Relaxed structures: Fe3Pt2Pd

In Fe3Pt2Pd, a fraction x of the Pd atoms was replaced by Ni. Every composition used one cell of 12 atoms with 2 of these sites, and the atoms and the lattice relaxed.

Fe3Pt2Pd (P4/mmm), spin-polarized, relaxed in r2SCAN (our DFT code):
{"group": "P4/mmm", "cell": {"a": 2.728, "c": 11.168}, "sites": [["Fe", "1b", 0, 0, 0.5], ["Fe", "2g", 0, 0, 0.1668], ["Pd", "1c", 0.5, 0.5, 0], ["Pt", "2h", 0.5, 0.5, 0.3326]]}

Fe3Pt2Pd (P4/mmm), spin-polarized, relaxed in optPBE-vdW (VASP):
{"group": "P4/mmm", "cell": {"a": 2.734, "c": 11.312}, "sites": [["Fe", "1b", 0, 0, 0.5], ["Fe", "2g", 0, 0, 0.1664], ["Pd", "1c", 0.5, 0.5, 0], ["Pt", "2h", 0.5, 0.5, 0.3325]]}

Fe3Pt2Pd (P4/mmm), spin-polarized, relaxed in HSE06 (our DFT code):
{"group": "P4/mmm", "cell": {"a": 2.749, "c": 11.243}, "sites": [["Fe", "1b", 0, 0, 0.5], ["Fe", "2g", 0, 0, 0.1674], ["Pd", "1c", 0.5, 0.5, 0], ["Pt", "2h", 0.5, 0.5, 0.3328]]}

Fe6Pt4NiPd (I4/mmm), spin-polarized, relaxed in PBEsol (our DFT code):
{"group": "I4/mmm", "cell": {"a": 3.754, "c": 22.128}, "sites": [["Fe", "4d", 0, 0.5, 0.25], ["Fe", "8g", 0, 0.5, 0.0801], ["Ni", "2a", 0, 0, 0], ["Pd", "2b", 0, 0, 0.5], ["Pt", "4e", 0, 0, 0.165], ["Pt", "4e", 0, 0, 0.3351]]}

Fe6Pt4NiPd (I4/mmm), spin-polarized, relaxed in optPBE-vdW (VASP):
{"group": "I4/mmm", "cell": {"a": 3.826, "c": 22.482}, "sites": [["Fe", "4d", 0, 0.5, 0.25], ["Fe", "8g", 0, 0.5, 0.0803], ["Ni", "2a", 0, 0, 0], ["Pd", "2b", 0, 0, 0.5], ["Pt", "4e", 0, 0, 0.165], ["Pt", "4e", 0, 0, 0.3351]]}

Fe6Pt4NiPd (I4/mmm), spin-polarized, relaxed in HSE06 (our DFT code):
{"group": "I4/mmm", "cell": {"a": 3.862, "c": 22.269}, "sites": [["Fe", "4d", 0, 0.5, 0.25], ["Fe", "8g", 0, 0.5, 0.081], ["Ni", "2a", 0, 0, 0], ["Pd", "2b", 0, 0, 0.5], ["Pt", "4e", 0, 0, 0.1652], ["Pt", "4e", 0, 0, 0.3352]]}

Fe3Pt2Ni (P4/mmm), spin-polarized, relaxed in optPBE-vdW (VASP):
{"group": "P4/mmm", "cell": {"a": 2.687, "c": 11.047}, "sites": [["Fe", "1b", 0, 0, 0.5], ["Fe", "2g", 0, 0, 0.152], ["Ni", "1c", 0.5, 0.5, 0], ["Pt", "2h", 0.5, 0.5, 0.3259]]}

Fe3Pt2Ni (P4/mmm), spin-polarized, relaxed in HSE06 (our DFT code) (doubtful: the cells may be in different spin or electronic states, so their differences needn't come from the stated change):
{"group": "P4/mmm", "cell": {"a": 2.759, "c": 10.639}, "sites": [["Fe", "1b", 0, 0, 0.5], ["Fe", "2g", 0, 0, 0.152], ["Ni", "1c", 0.5, 0.5, 0], ["Pt", "2h", 0.5, 0.5, 0.319]]}
